Orthorhombic W3Pd2GeSi3 from first principles

This crystal was modelled from WGeSi (I4mm; itself made from WSi2 by substitution) by replacing 66.7% of the Ge by Pd in an ordered pattern.

Structure relaxed by PBE in the program VASP. Relaxed separately: the machine-learned potential PET-MAD-S 1.6.

Computing times, on virtual CPUs of a shared server
Method | k-points | One run
PBE (VASP) | 8×8×8 | 3.3 min on 6 CPUs
TPSS (VASP) | 8×8×8 | 3.5 min on 8 CPUs
PET-MAD-S 1.6 | n/a | under 1 s on 1 CPU
One run is the wall time to compute the 9-atom cell from scratch, at fixed geometry with those k-points, plus any analysis of its bands, orbitals and charges, which differs between methods.

A machine-learned potential finds that this structure, once disturbed, distorts and gains at least 6 meV per atom. The density of states is a broadened average over interpolated bands, and can be 20% or more from the value at the Fermi level itself.

The crystal is orthorhombic (Fmm2). Its primitive cell in extended XYZ format, in Å:
9
Lattice="-3.19 -3.19 0 1.595 1.595 -4.0988 3.5927 -6.7827 0" pbc="T T T"
Si 0 0 -2.65
Si 0.051 -3.241 -2.798
Si 0.351 -6.731 -2.798
Pd 1.625 -4.815 -1.386
Pd -1.222 -5.158 -1.386
Ge -1.595 -1.595 -1.383
W 0 0 -0.01
W 1.508 -1.508 -4.042
W 2.085 -5.275 -4.042

Property | PBE | PET-MAD-S 1.6
Formation energy (eV/atom) | 0.092 | 0.111
Volume per atom (Å³) | 15.07 | 14.47
Bulk modulus (GPa) | n/a | 207
Density of states within 0.4 eV of E_F (states/eV per atom) | 0.69 | n/a

It has no band gap in PBE.

At 0 K, PET-MAD-S 1.6 finds no imaginary vibration in a supercell of 36 atoms. In PBE it is unstable against its elements.